Computed properties of TaNi3Si2 (C2/m)

This crystal was built from ZrNi3Si2 (C2/m) by replacing Zr by Ta.

Structure relaxed by r2SCAN in our DFT code. Relaxed separately: the hybrid HSE06 (our DFT code), PBEsol (our DFT code) and the machine-learned potential PET-OMat-S.

Computing times, on virtual CPUs of a shared AMD EPYC server
Method | k-points | One run
r2SCAN (our DFT code) | 8×8×4 | 2.1 min on 2 CPUs
r2SCAN (VASP) | 8×8×4 | not given
PBEsol (our DFT code) | 8×8×4 | 2.4 min on 1 CPU
r2SCAN-L (VASP) | 8×8×4 | not given
r2SCAN (our DFT code, second run) | 8×8×4 | 85 s on 2 CPUs
HISS (our DFT code) | 8×8×4 | 96 s on 16 CPUs
HSE06 (our DFT code) | 8×8×4 | 74 s on 16 CPUs
PET-OMat-S | n/a | under 1 s on 1 CPU
One run is the wall time to compute the 18-atom cell from scratch, at fixed geometry with those k-points, plus any analysis of its bands, orbitals and charges, which differs between methods.

The properties listed below are for a state with no moment on Ni. HSE06 tends to make a metal's bands too wide and its moments too large, so a GGA is often nearer to measurement. The density of states is a broadened average over interpolated bands, and can be 20% or more from the value at the Fermi level itself.

The crystal is monoclinic (C2/m). Its primitive cell in POSCAR format:
TaNi3Si2
1.0
0 -3.6011 0
-7.3918 1.8005 0.0088
2.8031 0 -8.3209
Si Ni Ta
6 9 3
Direct
0.8021 0.6041 0.8659
0.1979 0.3959 0.1341
0.6379 0.2758 0.458
0.3621 0.7242 0.542
0.5392 0.0783 0.7908
0.4608 0.9217 0.2092
0.5 0 0.5
0.9615 0.9231 0.6605
0.0385 0.0769 0.3395
0.7853 0.5706 0.6062
0.2147 0.4294 0.3938
0.6834 0.3669 0.9697
0.3166 0.6331 0.0303
0.6188 0.2375 0.1966
0.3812 0.7625 0.8034
0 0 0
0.8482 0.6964 0.3039
0.1518 0.3036 0.6961

Method | Formation energy (eV/atom) | Volume per atom (Å³) | Bulk modulus (GPa) | Density of states within 0.4 eV of E_F (states/eV per atom)
r2SCAN | −0.508 | 12.30 | n/a | 0.55
HSE06 | −0.542 | 12.24 | n/a | 0.37
PBEsol | −0.571 | 12.23 | n/a | 0.58
PET-OMat-S | −0.504 | 12.60 | 196 | n/a

It has no band gap in r2SCAN, and the states at the Fermi level are mainly Ni d and Ta d. It has none in HISS or HSE06 either.

At 0 K, PET-OMat-S finds no imaginary vibration in a supercell of 36 atoms.